Relaxed structures: MgAl2O4

In MgAl2O4, a fraction x of the Al atoms was replaced by Ga. Every composition used one cell of 14 atoms with 4 of these sites, and the atoms and the lattice relaxed.

MgAl2O4 (Cmcm), relaxed in SOGGA11 (VASP):
{"group": "Cmcm", "cell": {"a": 2.788, "b": 9.193, "c": 9.418}, "sites": [["Al", "8f", 0, 0.3649, 0.5722], ["Mg", "4c", 0, 0.1092, 0.75], ["O", "4a", 0, 0, 0], ["O", "4c", 0, 0.45, 0.75], ["O", "8f", 0, 0.2703, 0.11]]}

MgAl2O4 (Cmcm), relaxed in PBE0-1/3 (our DFT code):
{"group": "Cmcm", "cell": {"a": 2.762, "b": 9.126, "c": 9.327}, "sites": [["Al", "8f", 0, 0.3655, 0.573], ["Mg", "4c", 0, 0.1111, 0.75], ["O", "4a", 0, 0, 0], ["O", "4c", 0, 0.4516, 0.75], ["O", "8f", 0, 0.2699, 0.11]]}

Mg2Al3GaO8 (Cm), relaxed in HSE06 (our DFT code):
{"group": "Cm", "cell": {"a": 9.249, "b": 2.796, "c": 9.425, "beta": 90.26}, "sites": [["Al", "2a", 0.1332, 0.5, 0.0761], ["Al", "2a", 0.1358, 0.5, 0.4269], ["Al", "2a", 0.3665, 0, 0.5698], ["Ga", "2a", 0.3648, 0, 0.9253], ["Mg", "2a", 0.1119, 0, 0.7447], ["Mg", "2a", 0.3907, 0.5, 0.2489], ["O", "2a", 0.0015, 0, 0.5002], ["O", "2a", 0.0021, 0, 0.0077], ["O", "2a", 0.048, 0.5, 0.2526], ["O", "2a", 0.221, 0.5, 0.8893], ["O", "2a", 0.2325, 0.5, 0.6088], ["O", "2a", 0.267, 0, 0.1141], ["O", "2a", 0.2701, 0, 0.3908], ["O", "2a", 0.4548, 0, 0.7449]]}

Mg2Al3GaO8 (Cm), relaxed in PBEsol (our DFT code):
{"group": "Cm", "cell": {"a": 9.285, "b": 2.808, "c": 9.444, "beta": 90.18}, "sites": [["Al", "2a", 0.1331, 0.5, 0.076], ["Al", "2a", 0.1359, 0.5, 0.4268], ["Al", "2a", 0.3665, 0, 0.5699], ["Ga", "2a", 0.3646, 0, 0.9251], ["Mg", "2a", 0.112, 0, 0.7451], ["Mg", "2a", 0.3908, 0.5, 0.2485], ["O", "2a", 0.0016, 0, 0.5004], ["O", "2a", 0.0022, 0, 0.008], ["O", "2a", 0.0481, 0.5, 0.2527], ["O", "2a", 0.2201, 0.5, 0.889], ["O", "2a", 0.2322, 0.5, 0.6091], ["O", "2a", 0.2674, 0, 0.1143], ["O", "2a", 0.2706, 0, 0.3903], ["O", "2a", 0.455, 0, 0.745]]}

MgAlGaO4 (Cmc21), relaxed in HSE06 (our DFT code):
{"group": "Cmc2_1", "cell": {"a": 2.82, "b": 9.341, "c": 9.483}, "sites": [["Al", "4a", 0, 0.368, 0.5728], ["Ga", "4a", 0, 0.3634, 0.9251], ["Mg", "4a", 0, 0.1104, 0.744], ["O", "4a", 0, 0.0005, 0.0076], ["O", "4a", 0, 0.2645, 0.1128], ["O", "4a", 0, 0.2792, 0.39], ["O", "4a", 0, 0.4552, 0.7476]]}

MgAlGaO4 (Cmc21), relaxed in PBEsol (our DFT code):
{"group": "Cmc2_1", "cell": {"a": 2.831, "b": 9.377, "c": 9.496}, "sites": [["Al", "4a", 0, 0.3681, 0.5727], ["Ga", "4a", 0, 0.3631, 0.925], ["Mg", "4a", 0, 0.1103, 0.744], ["O", "4a", 0, 0.0005, 0.0081], ["O", "4a", 0, 0.2649, 0.113], ["O", "4a", 0, 0.2802, 0.3894], ["O", "4a", 0, 0.4552, 0.7478]]}

MgAlGaO4 (Cmc21), relaxed in r2SCAN (our DFT code):
{"group": "Cmc2_1", "cell": {"a": 2.822, "b": 9.35, "c": 9.491}, "sites": [["Al", "4a", 0, 0.368, 0.5729], ["Ga", "4a", 0, 0.3635, 0.925], ["Mg", "4a", 0, 0.1108, 0.7442], ["O", "4a", 0, 0.0007, 0.0076], ["O", "4a", 0, 0.2645, 0.1129], ["O", "4a", 0, 0.2794, 0.3898], ["O", "4a", 0, 0.4553, 0.7476]]}

MgAlGaO4 (Cmc21), relaxed in SOGGA11 (VASP):
{"group": "Cmc2_1", "cell": {"a": 2.841, "b": 9.387, "c": 9.559}, "sites": [["Al", "4a", 0, 0.3669, 0.5721], ["Ga", "4a", 0, 0.3631, 0.9263], ["Mg", "4a", 0, 0.1084, 0.7449], ["O", "4a", 0, 0.0014, 0.007], ["O", "4a", 0, 0.2649, 0.113], ["O", "4a", 0, 0.28, 0.3898], ["O", "4a", 0, 0.4537, 0.7469]]}

MgAlGaO4 (Cmc21), relaxed in r2SCAN+rVV10 (our DFT code):
{"group": "Cmc2_1", "cell": {"a": 2.816, "b": 9.331, "c": 9.47}, "sites": [["Al", "4a", 0, 0.3681, 0.5729], ["Ga", "4a", 0, 0.3637, 0.925], ["Mg", "4a", 0, 0.1112, 0.7444], ["O", "4a", 0, 0.0007, 0.0075], ["O", "4a", 0, 0.2647, 0.1131], ["O", "4a", 0, 0.2796, 0.3896], ["O", "4a", 0, 0.4554, 0.7476]]}

MgAlGaO4 (Cmc21), relaxed in PBE0-1/3 (our DFT code):
{"group": "Cmc2_1", "cell": {"a": 2.809, "b": 9.304, "c": 9.45}, "sites": [["Al", "4a", 0, 0.3679, 0.5729], ["Ga", "4a", 0, 0.3636, 0.9252], ["Mg", "4a", 0, 0.1106, 0.7443], ["O", "4a", 0, 0.0005, 0.0072], ["O", "4a", 0, 0.2646, 0.1128], ["O", "4a", 0, 0.2789, 0.3901], ["O", "4a", 0, 0.4552, 0.7476]]}

Mg2AlGa3O8 (Cm), relaxed in HSE06 (our DFT code):
{"group": "Cm", "cell": {"a": 9.428, "b": 2.846, "c": 9.539, "beta": 90.36}, "sites": [["Al", "2a", 0.3671, 0, 0.5727], ["Ga", "2a", 0.1331, 0.5, 0.0741], ["Ga", "2a", 0.1359, 0.5, 0.4283], ["Ga", "2a", 0.3644, 0, 0.9226], ["Mg", "2a", 0.1087, 0, 0.7444], ["Mg", "2a", 0.3888, 0.5, 0.2492], ["O", "2a", 0.0416, 0.5, 0.2525], ["O", "2a", 0.224, 0.5, 0.8857], ["O", "2a", 0.2354, 0.5, 0.612], ["O", "2a", 0.2729, 0, 0.1137], ["O", "2a", 0.2768, 0, 0.3913], ["O", "2a", 0.4556, 0, 0.7454], ["O", "2a", 0.4978, 0.5, 0.0008], ["O", "2a", 0.4979, 0.5, 0.5072]]}

Mg2AlGa3O8 (Cm), relaxed in PBEsol (our DFT code):
{"group": "Cm", "cell": {"a": 9.464, "b": 2.858, "c": 9.543, "beta": 90.28}, "sites": [["Al", "2a", 0.3672, 0, 0.5726], ["Ga", "2a", 0.1332, 0.5, 0.074], ["Ga", "2a", 0.1363, 0.5, 0.4281], ["Ga", "2a", 0.3642, 0, 0.9228], ["Mg", "2a", 0.1085, 0, 0.7447], ["Mg", "2a", 0.389, 0.5, 0.2486], ["O", "2a", 0.0416, 0.5, 0.2526], ["O", "2a", 0.2228, 0.5, 0.8852], ["O", "2a", 0.2349, 0.5, 0.6124], ["O", "2a", 0.2737, 0, 0.1139], ["O", "2a", 0.2778, 0, 0.3906], ["O", "2a", 0.4555, 0, 0.7456], ["O", "2a", 0.4976, 0.5, 0.0014], ["O", "2a", 0.4978, 0.5, 0.5075]]}

Mg2AlGa3O8 (Cm), relaxed in r2SCAN (our DFT code):
{"group": "Cm", "cell": {"a": 9.435, "b": 2.848, "c": 9.544, "beta": 90.32}, "sites": [["Al", "2a", 0.3671, 0, 0.5728], ["Ga", "2a", 0.1331, 0.5, 0.0741], ["Ga", "2a", 0.1358, 0.5, 0.4281], ["Ga", "2a", 0.3646, 0, 0.9227], ["Mg", "2a", 0.1091, 0, 0.7448], ["Mg", "2a", 0.3884, 0.5, 0.2491], ["O", "2a", 0.0416, 0.5, 0.2525], ["O", "2a", 0.2237, 0.5, 0.8855], ["O", "2a", 0.2353, 0.5, 0.6121], ["O", "2a", 0.2731, 0, 0.1139], ["O", "2a", 0.277, 0, 0.391], ["O", "2a", 0.4556, 0, 0.7454], ["O", "2a", 0.4977, 0.5, 0.5072], ["O", "2a", 0.4979, 0.5, 0.0009]]}

MgGa2O4 (Cmcm), relaxed in r2SCAN+rVV10 (our DFT code):
{"group": "Cmcm", "cell": {"a": 2.867, "b": 9.498, "c": 9.564}, "sites": [["Ga", "8f", 0, 0.3658, 0.5741], ["Mg", "4c", 0, 0.1105, 0.75], ["O", "4a", 0, 0, 0], ["O", "4c", 0, 0.4589, 0.75], ["O", "8f", 0, 0.2738, 0.1134]]}

MgGa2O4 (Cmcm), relaxed in PBE0-1/3 (our DFT code):
{"group": "Cmcm", "cell": {"a": 2.859, "b": 9.474, "c": 9.553}, "sites": [["Ga", "8f", 0, 0.3658, 0.574], ["Mg", "4c", 0, 0.11, 0.75], ["O", "4a", 0, 0, 0], ["O", "4c", 0, 0.4587, 0.75], ["O", "8f", 0, 0.2731, 0.1128]]}
